Relaxed structures: Ta2NbRu

Films of Ta2NbRu with (110) faces were cut to different thicknesses. Each has the bulk's composition, and bare surfaces. The in-plane lattice was held at the bulk's, and all atoms relaxed.

The (110) surface of Ta2NbRu (Fm-3m), 6.8 Å film, relaxed in r2SCAN:
12
Lattice="4.5418 0 0 0 6.4231 0 0 0 17.5138" pbc="T T F"
Nb 2.271 3.212 6.386
Ta 0 1.574 6.549
Ta 0 4.849 6.549
Ru 2.271 0 6.674
Nb 0 0 8.757
Ta 2.271 1.637 8.757
Ru 0 3.212 8.757
Ta 2.271 4.786 8.757
Ru 2.271 0 10.84
Ta 0 1.574 10.964
Ta 0 4.849 10.964
Nb 2.271 3.212 11.128

The (110) surface of Ta2NbRu (Fm-3m), 6.8 Å film, relaxed in PBEsol:
12
Lattice="4.5138 0 0 0 6.3835 0 0 0 17.5138" pbc="T T F"
Nb 2.257 3.192 6.421
Ta 0 1.567 6.563
Ta 0 4.817 6.563
Ru 2.257 0 6.681
Nb 0 0 8.757
Ta 2.257 1.631 8.757
Ru 0 3.192 8.757
Ta 2.257 4.753 8.757
Ru 2.257 0 10.833
Ta 0 1.567 10.951
Ta 0 4.817 10.951
Nb 2.257 3.192 11.093

The (110) surface of Ta2NbRu (Fm-3m), 6.8 Å film, relaxed in r2SCAN+SOC:
12
Lattice="4.5415 0 0 0 6.4227 0 0 0 17.5138" pbc="T T F"
Nb 2.271 3.211 6.386
Ta 0 1.573 6.549
Ta 0 4.85 6.549
Ru 2.271 0 6.673
Nb 0 0 8.757
Ta 2.271 1.639 8.757
Ru 0 3.211 8.757
Ta 2.271 4.783 8.757
Ru 2.271 0 10.84
Ta 0 1.573 10.964
Ta 0 4.85 10.964
Nb 2.271 3.211 11.128

The (110) surface of Ta2NbRu (Fm-3m), 9.0 Å film, relaxed in r2SCAN:
16
Lattice="4.5418 0 0 0 6.4231 0 0 0 19.7707" pbc="T T F"
Nb 2.271 3.212 6.353
Ru 2.271 0 6.65
Ta 0 1.578 6.556
Ta 0 4.845 6.556
Ta 2.271 1.621 8.723
Ru 0 3.212 8.694
Ta 2.271 4.802 8.723
Nb 0 0 8.783
Ta 0 1.59 11.047
Nb 2.271 3.212 10.987
Ta 0 4.833 11.047
Ru 2.271 0 11.077
Ru 0 3.212 13.121
Ta 2.271 1.633 13.214
Ta 2.271 4.79 13.214
Nb 0 0 13.418

The (110) surface of Ta2NbRu (Fm-3m), 9.0 Å film, relaxed in PBEsol:
16
Lattice="4.5138 0 0 0 6.3835 0 0 0 19.7707" pbc="T T F"
Nb 2.257 3.192 6.414
Ta 0 1.572 6.579
Ta 0 4.811 6.579
Ru 2.257 0 6.662
Ta 2.257 1.612 8.733
Ru 0 3.192 8.717
Ta 2.257 4.771 8.733
Nb 0 0 8.783
Ta 0 1.579 11.038
Nb 2.257 3.192 10.987
Ta 0 4.804 11.038
Ru 2.257 0 11.054
Ru 0 3.192 13.109
Ta 2.257 1.62 13.191
Ta 2.257 4.764 13.191
Nb 0 0 13.357

The (110) surface of Ta2NbRu (Fm-3m), 9.0 Å film, relaxed in r2SCAN+SOC:
16
Lattice="4.5415 0 0 0 6.4227 0 0 0 19.7707" pbc="T T F"
Nb 2.271 3.211 6.353
Ta 0 1.577 6.558
Ta 0 4.846 6.558
Ru 2.271 0 6.652
Ta 2.271 1.622 8.723
Ru 0 3.211 8.696
Ta 2.271 4.801 8.723
Nb 0 0 8.783
Ta 0 1.59 11.048
Nb 2.271 3.211 10.987
Ta 0 4.833 11.048
Ru 2.271 0 11.075
Ru 0 3.211 13.119
Ta 2.271 1.634 13.213
Ta 2.271 4.788 13.213
Nb 0 0 13.417

The (110) surface of Ta2NbRu (Fm-3m), 11.3 Å film, relaxed in r2SCAN:
20
Lattice="4.5418 0 0 0 6.4231 0 0 0 22.0276" pbc="T T F"
Nb 2.271 3.212 6.349
Ru 2.271 0 6.64
Ta 0 1.58 6.553
Ta 0 4.843 6.553
Ta 2.271 1.619 8.741
Ru 0 3.212 8.688
Ta 2.271 4.804 8.741
Nb 0 0 8.752
Ru 2.271 0 11.014
Ta 0 1.595 11.014
Nb 2.271 3.212 11.014
Ta 0 4.828 11.014
Nb 0 0 13.276
Ta 2.271 1.619 13.286
Ru 0 3.212 13.339
Ta 2.271 4.804 13.286
Ru 2.271 0 15.388
Ta 0 1.58 15.474
Ta 0 4.843 15.474
Nb 2.271 3.212 15.679

The (110) surface of Ta2NbRu (Fm-3m), 11.3 Å film, relaxed in PBEsol:
20
Lattice="4.5138 0 0 0 6.3835 0 0 0 22.0276" pbc="T T F"
Nb 2.257 3.192 6.411
Ta 0 1.574 6.581
Ta 0 4.809 6.581
Ru 2.257 0 6.657
Ru 0 3.192 8.714
Nb 0 0 8.761
Ta 2.257 1.61 8.755
Ta 2.257 4.774 8.755
Ru 2.257 0 11.014
Ta 0 1.587 11.014
Nb 2.257 3.192 11.014
Ta 0 4.796 11.014
Nb 0 0 13.266
Ta 2.257 1.61 13.272
Ru 0 3.192 13.314
Ta 2.257 4.774 13.272
Ru 2.257 0 15.371
Ta 0 1.574 15.447
Ta 0 4.809 15.447
Nb 2.257 3.192 15.617

The (110) surface of Ta2NbRu (Fm-3m), 11.3 Å film, relaxed in r2SCAN+SOC:
20
Lattice="4.5415 0 0 0 6.4227 0 0 0 22.0276" pbc="T T F"
Nb 2.271 3.211 6.347
Ru 2.271 0 6.641
Ta 0 1.579 6.553
Ta 0 4.844 6.553
Ta 2.271 1.62 8.74
Ru 0 3.211 8.69
Ta 2.271 4.803 8.74
Nb 0 0 8.752
Ru 2.271 0 11.014
Ta 0 1.596 11.014
Nb 2.271 3.211 11.014
Ta 0 4.827 11.014
Nb 0 0 13.275
Ta 2.271 1.62 13.287
Ru 0 3.211 13.337
Ta 2.271 4.803 13.287
Ru 2.271 0 15.386
Ta 0 1.579 15.475
Ta 0 4.844 15.475
Nb 2.271 3.211 15.68

The (110) surface of Ta2NbRu (Fm-3m), 13.5 Å film, relaxed in r2SCAN:
24
Lattice="4.5418 0 0 0 6.4231 0 0 0 24.2845" pbc="T T F"
Nb 2.271 3.212 6.347
Ru 2.271 0 6.635
Ta 0 1.579 6.55
Ta 0 4.845 6.55
Nb 0 0 8.745
Ta 2.271 1.619 8.733
Ru 0 3.212 8.677
Ta 2.271 4.804 8.733
Ru 2.271 0 11.007
Ta 0 1.601 11.027
Nb 2.271 3.212 10.987
Ta 0 4.823 11.027
Nb 0 0 13.297
Ta 2.271 1.611 13.257
Ru 0 3.212 13.277
Ta 2.271 4.812 13.257
Nb 2.271 3.212 15.539
Ru 2.271 0 15.607
Ta 0 1.593 15.552
Ta 0 4.83 15.552
Ru 0 3.212 17.649
Ta 2.271 1.633 17.734
Ta 2.271 4.79 17.734
Nb 0 0 17.937

The (110) surface of Ta2NbRu (Fm-3m), 13.5 Å film, relaxed in PBEsol:
24
Lattice="4.5138 0 0 0 6.3835 0 0 0 24.2845" pbc="T T F"
Nb 2.257 3.192 6.414
Ta 0 1.573 6.584
Ta 0 4.811 6.584
Ru 2.257 0 6.662
Ru 0 3.192 8.708
Nb 0 0 8.761
Ta 2.257 1.61 8.755
Ta 2.257 4.774 8.755
Ru 2.257 0 11.011
Ta 0 1.592 11.033
Nb 2.257 3.192 11
Ta 0 4.791 11.033
Nb 0 0 13.284
Ta 2.257 1.6 13.251
Ru 0 3.192 13.273
Ta 2.257 4.784 13.251
Ta 0 1.582 15.53
Nb 2.257 3.192 15.523
Ta 0 4.801 15.53
Ru 2.257 0 15.577
Ru 0 3.192 17.623
Ta 2.257 1.619 17.7
Ta 2.257 4.764 17.7
Nb 0 0 17.871

The (110) surface of Ta2NbRu (Fm-3m), 13.5 Å film, relaxed in r2SCAN+SOC:
24
Lattice="4.5415 0 0 0 6.4227 0 0 0 24.2845" pbc="T T F"
Nb 2.271 3.211 6.345
Ru 2.271 0 6.636
Ta 0 1.577 6.55
Ta 0 4.846 6.55
Nb 0 0 8.746
Ta 2.271 1.62 8.732
Ru 0 3.211 8.679
Ta 2.271 4.803 8.732
Ru 2.271 0 11.008
Ta 0 1.6 11.027
Nb 2.271 3.211 10.987
Ta 0 4.822 11.027
Nb 0 0 13.297
Ta 2.271 1.611 13.258
Ru 0 3.211 13.277
Ta 2.271 4.812 13.258
Nb 2.271 3.211 15.538
Ru 2.271 0 15.606
Ta 0 1.592 15.553
Ta 0 4.831 15.553
Ru 0 3.211 17.648
Ta 2.271 1.634 17.734
Ta 2.271 4.788 17.734
Nb 0 0 17.939
